Relaxed structures: MgCd2SeTe2

In MgCd2SeTe2, every Cd atom was replaced by Zn or Hg. Each began in the structure of MgCd2SeTe2, and the atoms and the lattice relaxed within its symmetry.

MgCd2SeTe2 (P3m1), relaxed in PBE (VASP):
{"group": "P3m1", "cell": {"a": 4.559, "c": 11.101}, "sites": [["Cd", "1b", "1/3", "2/3", 0.0033], ["Cd", "1c", "2/3", "1/3", 0.6516], ["Mg", "1a", 0, 0, 0.3464], ["Se", "1a", 0, 0, 0.5796], ["Te", "1b", "1/3", "2/3", 0.2601], ["Te", "1c", "2/3", "1/3", 0.9089]]}

MgCd2SeTe2 (P3m1), relaxed in LDA (GPAW):
{"group": "P3m1", "cell": {"a": 4.421, "c": 10.773}, "sites": [["Cd", "1b", "1/3", "2/3", 0.0018], ["Cd", "1c", "2/3", "1/3", 0.6526], ["Mg", "1a", 0, 0, 0.3469], ["Se", "1a", 0, 0, 0.5826], ["Te", "1b", "1/3", "2/3", 0.2573], ["Te", "1c", "2/3", "1/3", 0.9088]]}

MgCd2SeTe2 (P3m1), relaxed in revPBE+D3 (SIESTA):
{"group": "P3m1", "cell": {"a": 4.504, "c": 10.942}, "sites": [["Cd", "1b", "1/3", "2/3", 0.0038], ["Cd", "1c", "2/3", "1/3", 0.6496], ["Mg", "1a", 0, 0, 0.3465], ["Se", "1a", 0, 0, 0.581], ["Te", "1b", "1/3", "2/3", 0.2615], ["Te", "1c", "2/3", "1/3", 0.9076]]}

MgZn2SeTe2 (P3m1), relaxed in revPBE+D3 (SIESTA):
{"group": "P3m1", "cell": {"a": 4.316, "c": 10.591}, "sites": [["Mg", "1a", 0, 0, 0.3504], ["Se", "1a", 0, 0, 0.5925], ["Te", "1b", "1/3", "2/3", 0.2469], ["Te", "1c", "2/3", "1/3", 0.9083], ["Zn", "1b", "1/3", "2/3", 0.9958], ["Zn", "1c", "2/3", "1/3", 0.656]]}

MgHg2SeTe2 (P3m1), relaxed in LDA (GPAW):
{"group": "P3m1", "cell": {"a": 4.457, "c": 10.781}, "sites": [["Hg", "1b", "1/3", "2/3", 0.0028], ["Hg", "1c", "2/3", "1/3", 0.6514], ["Mg", "1a", 0, 0, 0.3458], ["Se", "1a", 0, 0, 0.5812], ["Te", "1b", "1/3", "2/3", 0.2597], ["Te", "1c", "2/3", "1/3", 0.9092]]}

MgHg2SeTe2 (P3m1), relaxed in revPBE+D3 (SIESTA):
{"group": "P3m1", "cell": {"a": 4.543, "c": 10.847}, "sites": [["Hg", "1b", "1/3", "2/3", 0.0035], ["Hg", "1c", "2/3", "1/3", 0.6444], ["Mg", "1a", 0, 0, 0.3469], ["Se", "1a", 0, 0, 0.5826], ["Te", "1b", "1/3", "2/3", 0.2645], ["Te", "1c", "2/3", "1/3", 0.9081]]}

MgHg2SeTe2 (P3m1), held on the lattice of MgCd2SeTe2, relaxed in PBE (VASP):
{"group": "P3m1", "cell": {"a": 4.559, "c": 11.101}, "sites": [["Hg", "1b", "1/3", "2/3", 0.0049], ["Hg", "1c", "2/3", "1/3", 0.6512], ["Mg", "1a", 0, 0, 0.3457], ["Se", "1a", 0, 0, 0.5781], ["Te", "1b", "1/3", "2/3", 0.2614], ["Te", "1c", "2/3", "1/3", 0.9088]]}

MgHg2SeTe2 (P3m1), held on the lattice of MgCd2SeTe2, relaxed in r2SCAN (VASP):
{"group": "P3m1", "cell": {"a": 4.516, "c": 11.005}, "sites": [["Hg", "1b", "1/3", "2/3", 0.0048], ["Hg", "1c", "2/3", "1/3", 0.6514], ["Mg", "1a", 0, 0, 0.3459], ["Se", "1a", 0, 0, 0.5784], ["Te", "1b", "1/3", "2/3", 0.2611], ["Te", "1c", "2/3", "1/3", 0.9085]]}

MgHg2SeTe2 (P3m1), held on the lattice of MgCd2SeTe2, relaxed in revPBE+D3 (SIESTA):
{"group": "P3m1", "cell": {"a": 4.507, "c": 10.937}, "sites": [["Hg", "1b", "1/3", "2/3", 0.0049], ["Hg", "1c", "2/3", "1/3", 0.6464], ["Mg", "1a", 0, 0, 0.3478], ["Se", "1a", 0, 0, 0.5812], ["Te", "1b", "1/3", "2/3", 0.2628], ["Te", "1c", "2/3", "1/3", 0.907]]}
